Rh4CuAg4 (Imm2)

Rh4CuAg4 was built from Rh4Cu5 (I4/mmm) by replacing 80% of the Cu by Ag in an ordered pattern.

How was it computed?
Structure relaxed by r2SCAN in the program VASP. Relaxed separately: PBEsol (VASP).

Computing times, on virtual CPUs of a shared Intel Xeon server
Method | k-points | One run
r2SCAN (VASP) | 9×9×9 | 5.5 min on 16 CPUs
PBEsol (VASP) | 9×9×9 | 2.1 min on 8 CPUs
r2SCAN+rVV10 (VASP) | 9×9×9 | 9.1 min on 12 CPUs
One run is the wall time to compute the 9-atom cell from scratch, at fixed geometry with those k-points, plus any analysis of its bands, orbitals and charges, which differs between methods.

Optical values are for the mean permittivity over polarisations, from direct transitions, broadened by 0.1 eV or more, and lack excitons, local fields and phonons. They have a k-mesh of their own (12×12×12), which can leave them a few per cent off. Free electrons have Gaussian fillings of 0.2 eV here, and an assumed damping of 0.1 eV. In tests on known metals, the reflectance of orange or red light was typically 5 points off, but up to 30 in coloured ones such as copper and gold. In tests on known crystals, the index and extinction at 193 nm were typically 0.1 off, and at times 0.6. The density of states is a broadened average over interpolated bands, and can be 20% or more from the value at the Fermi level itself.

Where are the atoms?
The crystal is orthorhombic (Imm2). Its primitive cell in POSCAR format:
Rh4CuAg4
1.0
-4.1255 4.1638 1.9708
4.1255 -4.1638 1.9708
4.1255 4.1638 -1.9708
Ag Cu Rh
4 1 4
Direct
0.0004 0 0.0004
0.0005 0.3342 0.3347
0.0005 0.6658 0.6663
0.3331 0 0.3331
0.6774 0 0.6774
0.3274 0.3408 0.6681
0.6667 0.6749 0.3416
0.3274 0.6592 0.9866
0.6667 0.3251 0.9918

What is known of its stability?
In r2SCAN it is unstable against its elements.

What does the calculation predict?
Property | r2SCAN | PBEsol
Formation energy (eV/atom) | 0.256 | 0.265
Volume per atom (Å³) | 15.05 | 14.62
Reflectance at 589 nm (%) | 67.9 | 68.5
Refractive index at 589 nm | 2.75 | 2.62
Extinction coefficient at 193 nm | 1.61 | 1.58
Density of states within 0.4 eV of E_F (states/eV per atom) | 1.16 | 1.21

It has no band gap in r2SCAN, and the states at the Fermi level are mainly Rh d.